Relaxed structures: In2GaAlN4

Biaxial strain was applied to In2GaAlN4 in the (001) plane. Positive strain is tensile. Indices refer to the conventional cell of the ordered crystal (Cm). The atoms and the rest of the lattice relaxed, so that the only stress is the imposed one.

In2GaAlN4 (Cm), relaxed in PBEsol (VASP):
{"group": "Cm", "cell": {"a": 12.333, "b": 3.326, "c": 11.608, "beta": 118.63}, "sites": [["Al", "2a", 0.003, 0.5, 0.583], ["Al", "2a", 0.247, 0, 0.2925], ["Ga", "2a", 0.0069, 0.5, 0.0859], ["Ga", "2a", 0.2443, 0, 0.7898], ["In", "2a", 0.256, 0.5, 0.5424], ["In", "2a", 0.2562, 0.5, 0.0449], ["In", "2a", 0.4952, 0.5, 0.831], ["In", "2a", 0.4955, 0.5, 0.3353], ["N", "2a", 0.1832, 0.5, 0.6802], ["N", "2a", 0.1898, 0, 0.9194], ["N", "2a", 0.1903, 0, 0.416], ["N", "2a", 0.1925, 0.5, 0.1905], ["N", "2a", 0.4251, 0, 0.3948], ["N", "2a", 0.4274, 0, 0.8919], ["N", "2a", 0.4533, 0.5, 0.1334], ["N", "2a", 0.4543, 0.5, 0.629]]}

In2GaAlN4 (Cm), +0.8% biaxial strain in the (001) plane, relaxed in PBEsol (VASP):
{"group": "Cm", "cell": {"a": 12.432, "b": 3.353, "c": 11.57, "beta": 119.03}, "sites": [["Al", "2a", 0.2531, 0.5, 0.7076], ["Al", "2a", 0.4972, 0, 0.4169], ["Ga", "2a", 0.2558, 0.5, 0.2104], ["Ga", "2a", 0.4934, 0, 0.9138], ["In", "2a", 0.0038, 0, 0.6636], ["In", "2a", 0.0043, 0, 0.168], ["In", "2a", 0.2435, 0, 0.9547], ["In", "2a", 0.2437, 0, 0.4573], ["N", "2a", 0.0457, 0, 0.3716], ["N", "2a", 0.0468, 0, 0.8672], ["N", "2a", 0.0728, 0.5, 0.1093], ["N", "2a", 0.0751, 0.5, 0.6065], ["N", "2a", 0.3081, 0, 0.8095], ["N", "2a", 0.3094, 0.5, 0.5835], ["N", "2a", 0.3099, 0.5, 0.0801], ["N", "2a", 0.3173, 0, 0.3199]]}

In2GaAlN4 (Cm), +1.6% biaxial strain in the (001) plane, relaxed in PBEsol (VASP):
{"group": "Cm", "cell": {"a": 12.53, "b": 3.38, "c": 11.532, "beta": 119.43}, "sites": [["Al", "2a", 0.2533, 0.5, 0.7078], ["Al", "2a", 0.4974, 0, 0.4168], ["Ga", "2a", 0.256, 0.5, 0.2105], ["Ga", "2a", 0.4936, 0, 0.9136], ["In", "2a", 0.0033, 0, 0.6626], ["In", "2a", 0.0038, 0, 0.1671], ["In", "2a", 0.2432, 0, 0.9543], ["In", "2a", 0.2433, 0, 0.4569], ["N", "2a", 0.0457, 0, 0.3722], ["N", "2a", 0.047, 0, 0.8678], ["N", "2a", 0.073, 0.5, 0.1104], ["N", "2a", 0.0753, 0.5, 0.6077], ["N", "2a", 0.3086, 0, 0.8095], ["N", "2a", 0.3091, 0.5, 0.5831], ["N", "2a", 0.3097, 0.5, 0.0796], ["N", "2a", 0.3177, 0, 0.3201]]}

In2GaAlN4 (Cm), +2.4% biaxial strain in the (001) plane, relaxed in PBEsol (VASP):
{"group": "Cm", "cell": {"a": 12.629, "b": 3.406, "c": 11.495, "beta": 119.83}, "sites": [["Al", "2a", 0.0025, 0.5, 0.5833], ["Al", "2a", 0.2465, 0, 0.2921], ["Ga", "2a", 0.0062, 0.5, 0.0867], ["Ga", "2a", 0.2439, 0, 0.7893], ["In", "2a", 0.257, 0.5, 0.5433], ["In", "2a", 0.2571, 0.5, 0.046], ["In", "2a", 0.4967, 0.5, 0.8339], ["In", "2a", 0.4973, 0.5, 0.3383], ["N", "2a", 0.1819, 0.5, 0.6798], ["N", "2a", 0.1906, 0, 0.9209], ["N", "2a", 0.191, 0.5, 0.1906], ["N", "2a", 0.1911, 0, 0.4174], ["N", "2a", 0.4245, 0, 0.3911], ["N", "2a", 0.4268, 0, 0.8884], ["N", "2a", 0.4528, 0.5, 0.1315], ["N", "2a", 0.4542, 0.5, 0.6271]]}

In2GaAlN4 (Cm), +2.4% biaxial strain in the (001) plane, other dimensions held, relaxed in PBEsol (VASP):
{"group": "Cm", "cell": {"a": 12.629, "b": 3.406, "c": 11.673, "beta": 119.21}, "sites": [["Al", "2a", 0.2528, 0.5, 0.7071], ["Al", "2a", 0.4975, 0, 0.417], ["Ga", "2a", 0.2556, 0.5, 0.21], ["Ga", "2a", 0.4937, 0, 0.9137], ["In", "2a", 0.0034, 0, 0.6633], ["In", "2a", 0.0038, 0, 0.1676], ["In", "2a", 0.2436, 0, 0.9549], ["In", "2a", 0.2439, 0, 0.4575], ["N", "2a", 0.0463, 0, 0.3721], ["N", "2a", 0.0475, 0, 0.8677], ["N", "2a", 0.0724, 0.5, 0.1099], ["N", "2a", 0.0747, 0.5, 0.607], ["N", "2a", 0.3083, 0, 0.8093], ["N", "2a", 0.3091, 0.5, 0.5831], ["N", "2a", 0.3097, 0.5, 0.0797], ["N", "2a", 0.3177, 0, 0.3199]]}
